Relaxed structures: ReMoVSe5Te

Shear strain was applied to ReMoVSe5Te between [010] and [100]. The strain is the decrease of the right angle between them, in hundredths of a radian. Indices refer to the conventional cell of the ordered crystal (Cm). Only the atoms relaxed in the strained cells.

ReMoVSe5Te (Cm), relaxed in HSE06+D3 (VASP):
{"group": "Cm", "cell": {"a": 16.408, "b": 3.276, "c": 7.719, "beta": 115.4}, "sites": [["Mo", "2a", 0.2802, 0.5, 0.562], ["Re", "2a", 0.4423, 0, 0.8921], ["Se", "2a", 0.0034, 0.5, 0.2478], ["Se", "2a", 0.1066, 0.5, 0.9814], ["Se", "2a", 0.166, 0, 0.5703], ["Se", "2a", 0.334, 0.5, 0.9169], ["Se", "2a", 0.4454, 0.5, 0.6534], ["Te", "2a", 0.2806, 0, 0.2875], ["V", "2a", 0.1088, 0, 0.2203]]}

ReMoVSe5Te (Cm), +1.8% shear strain between [010] and [100], relaxed in HSE06+D3 (VASP):
9
Lattice="3.2757 0.03 0.0003 0.0279 3.225 7.0076 -1.7104 -8.2092 -0.0893" pbc="T T T"
V -0.004 -1.071 1.523
Se 1.625 0.762 1.737
Te -0.012 -3.673 1.965
Mo 1.612 -2.764 3.888
Se -0.035 -0.88 3.966
Se 1.612 -5.179 4.5
Re -0.038 -4.374 6.174
Se 1.589 -2.501 6.365
Se 1.675 1.43 6.858

ReMoVSe5Te (Cm), +1.8% shear strain between [010] and [100], relaxed in rev-vdW-DF2 (VASP):
9
Lattice="3.3258 0.0299 0 0.0283 3.1453 6.9981 -1.7365 -8.1982 -0.0009" pbc="T T T"
V -0.004 -1.078 1.529
Se 1.649 0.774 1.764
Te -0.013 -3.719 1.992
Mo 1.637 -2.799 3.934
Se -0.035 -0.893 4.019
Se 1.636 -5.254 4.541
Re -0.038 -4.44 6.248
Se 1.615 -2.536 6.442
Se 1.699 1.319 6.838

ReMoVSe5Te (Cm), +1.8% shear strain between [010] and [100], relaxed in r2SCAN+D3(BJ) (VASP):
9
Lattice="3.3211 0.0299 0 0.0283 3.143 6.9973 -1.7341 -8.1944 0.0002" pbc="T T T"
V -0.004 -1.078 1.533
Se 1.647 0.762 1.75
Te -0.013 -3.703 1.999
Mo 1.635 -2.8 3.934
Se -0.034 -0.908 4.007
Se 1.633 -5.236 4.558
Re -0.039 -4.439 6.247
Se 1.612 -2.556 6.431
Se 1.697 1.334 6.848

ReMoVSe5Te (Cm), +3.6% shear strain between [010] and [100], relaxed in HSE06+D3 (VASP):
9
Lattice="3.2757 0.06 0.0007 0.0557 3.225 7.0076 -1.7829 -8.2242 -0.0894" pbc="T T T"
V -0.008 -1.071 1.524
Se 1.611 0.777 1.736
Te -0.024 -3.673 1.966
Mo 1.586 -2.749 3.889
Se -0.07 -0.88 3.966
Se 1.586 -5.164 4.5
Re -0.077 -4.373 6.173
Se 1.54 -2.486 6.365
Se 1.713 1.445 6.858

ReMoVSe5Te (Cm), +3.6% shear strain between [010] and [100], relaxed in rev-vdW-DF2 (VASP):
9
Lattice="3.3258 0.0599 0 0.0566 3.1453 6.9981 -1.8101 -8.2131 -0.0009" pbc="T T T"
V -0.008 -1.078 1.529
Se 1.635 0.79 1.764
Te -0.026 -3.719 1.993
Mo 1.612 -2.784 3.934
Se -0.07 -0.893 4.019
Se 1.609 -5.239 4.542
Re -0.077 -4.44 6.248
Se 1.566 -2.522 6.441
Se 1.736 1.333 6.839

ReMoVSe5Te (Cm), +3.6% shear strain between [010] and [100], relaxed in r2SCAN+D3(BJ) (VASP):
9
Lattice="3.3211 0.0599 0 0.0565 3.143 6.9973 -1.8076 -8.2094 0.0002" pbc="T T T"
V -0.008 -1.078 1.533
Se 1.633 0.778 1.749
Te -0.025 -3.703 2.001
Mo 1.61 -2.785 3.935
Se -0.069 -0.907 4.007
Se 1.606 -5.222 4.558
Re -0.078 -4.439 6.247
Se 1.563 -2.541 6.43
Se 1.734 1.35 6.849

ReMoVSe5Te (Cm), +5.4% shear strain between [010] and [100], relaxed in HSE06+D3 (VASP):
9
Lattice="3.2757 0.0899 0.001 0.0836 3.225 7.0076 -1.8554 -8.2391 -0.0896" pbc="T T T"
V -0.011 -1.071 1.524
Se 1.598 0.793 1.736
Te -0.036 -3.673 1.968
Mo 1.561 -2.734 3.889
Se -0.106 -0.88 3.965
Se 1.559 -5.15 4.501
Re -0.115 -4.373 6.173
Se 1.491 -2.472 6.364
Se 1.751 1.461 6.859

ReMoVSe5Te (Cm), +5.4% shear strain between [010] and [100], relaxed in rev-vdW-DF2 (VASP):
9
Lattice="3.3258 0.0898 0 0.0849 3.1453 6.9981 -1.8838 -8.2281 -0.0009" pbc="T T T"
V -0.012 -1.077 1.529
Se 1.621 0.805 1.763
Te -0.039 -3.719 1.994
Mo 1.587 -2.769 3.934
Se -0.105 -0.893 4.018
Se 1.583 -5.224 4.542
Re -0.116 -4.441 6.247
Se 1.518 -2.508 6.439
Se 1.773 1.349 6.84

ReMoVSe5Te (Cm), +5.4% shear strain between [010] and [100], relaxed in r2SCAN+D3(BJ) (VASP):
9
Lattice="3.3211 0.0898 0 0.0848 3.143 6.9973 -1.8811 -8.2244 0.0002" pbc="T T T"
V -0.012 -1.078 1.533
Se 1.62 0.793 1.748
Te -0.039 -3.703 2.002
Mo 1.584 -2.771 3.935
Se -0.104 -0.908 4.006
Se 1.579 -5.207 4.558
Re -0.117 -4.439 6.247
Se 1.515 -2.527 6.429
Se 1.772 1.365 6.85
